Computed properties of Ni6BSn2 (Fm-3m)

The starting structure is a calculated one from the Alexandria database (agm002361999).

We optimised the atoms and lattice with plane-wave r2SCAN in our DFT code, keeping the symmetry. For comparison we relaxed it with the hybrid HSE06 (our DFT code) and PBEsol (our DFT code).

Computing times, on virtual CPUs of a shared AMD EPYC server
Method | k-points | One run
r2SCAN (our DFT code) | 8×8×8 | 26 s on 1 CPU
r2SCAN (VASP) | 8×8×8 | not given
PBEsol (our DFT code) | 8×8×8 | 19 s on 1 CPU
r2SCAN+rVV10 (our DFT code) | 8×8×8 | 23 s on 1 CPU
HSE06 (our DFT code) | 8×8×8 | 41 s on 8 CPUs
HSE12 (our DFT code) | 8×8×8 | 35 s on 8 CPUs
One run is the wall time to compute the 9-atom cell from scratch, at fixed geometry with those k-points, plus any analysis of its bands, orbitals and charges, which differs between methods.

The properties listed below are for a state with no moment on Ni. The resistivity is only the part that phonons cause in a perfect, ordered crystal, by the Boltzmann equation with harmonic phonons and no thermal expansion. In tests, half of 74 compounds measured 1.1 to 2 times r2SCAN's value, or 1.2 to 2.1 times PBEsol's, in part from their defects. A quarter measured more, carbides often several times as much, and a few about a third less than was computed. HSE06 tends to make a metal's bands too wide and its moments too large, so a GGA is often nearer to measurement.

{"space_group": "Fm-3m (No. 225)", "abc_angstrom": [7.55, 7.55, 7.55], "angles": [90, 90, 90], "sites": [["B", "4a", 0, 0, 0], ["Ni", "24e", 0, 0, 0.2569], ["Sn", "8c", 0.25, 0.25, 0.25]]}

At 0 K, PBEsol finds no imaginary vibration in a supercell of 72 atoms.

Formation energy (eV/atom): r2SCAN gives −0.190, HSE06 gives −0.244, PBEsol gives −0.277
Volume per atom (Å³): r2SCAN gives 11.95, HSE06 gives 11.91, PBEsol gives 11.84
Resistivity from phonons at 300 K (mean over directions), in μΩ cm: PBEsol gives 15.8
Bulk modulus (GPa): HSE06 gives 179, PBEsol gives 189

It has no band gap in r2SCAN, and the states at the Fermi level are mainly Ni d. It has none in HSE06 or HSE12 either. Local-orbital BLYP in the program SIESTA disagrees on the volume per atom, giving 13.17 Å³.